Relaxed structures: GeSi2N4

The amount of C in GeSi2N4 was varied, by putting it in place of one N atom (site 2 of 4) in cells of 28 and 14 atoms. In each cell the atoms and the lattice relaxed.

C substituting for N (site 2 of 4) in GeSi2N4 (P21/m), 6.25% C, spin-polarized, relaxed in PBE (GPAW):
28
Lattice="0 6.0252 0 7.8582 0 0.0191 -3.9203 3.0126 -6.8382" pbc="T T T"
N -1.446 3.768 -6.702
N -1.446 6.776 -6.702
Ge -1.443 5.272 -5.649
Ge -1.411 8.285 -5.642
Si 1.666 5.272 -5.199
Si 1.669 8.285 -5.197
N 2.501 3.767 -4.749
N 2.501 6.777 -4.749
N 0.068 2.259 -4.501
N 4.913 2.259 -4.539
N 0.045 5.272 -4.543
N 4.913 5.272 -4.508
Si 4.118 3.76 -4.038
Si 4.118 6.784 -4.038
Si -0.172 2.259 -2.766
Si -0.232 5.272 -2.826
N 3.893 3.74 -2.306
N -1.014 3.758 -2.33
N -1.014 6.786 -2.33
N 3.893 6.805 -2.306
C 1.43 5.272 -2.075
N 1.428 2.259 -2.031
Si 2.29 0.787 -1.604
Si 2.29 3.732 -1.604
Ge 5.366 0.757 -1.166
Ge 5.366 3.761 -1.166
N 5.432 2.259 -0.1
N 5.408 5.272 -0.101

C substituting for N (site 2 of 4) in GeSi2N4 (P21/m), 12.5% C, spin-polarized, relaxed in PBE (GPAW):
14
Lattice="0 3.0327 0 -7.9092 0 -0.0338 3.9585 0 6.8461" pbc="T T T"
N -5.395 0.758 0.125
Ge -5.399 2.275 1.171
Si -2.289 2.275 1.62
N -1.452 0.758 2.078
N -3.906 2.275 2.283
N 0.967 2.275 2.278
Si 0.18 0.758 2.775
Si -4.176 2.275 4.008
N -4.998 0.758 4.46
N -0.019 0.758 4.511
C -2.514 2.275 4.773
Si -1.619 0.758 5.226
Ge 1.452 0.758 5.656
N 1.515 2.275 6.721
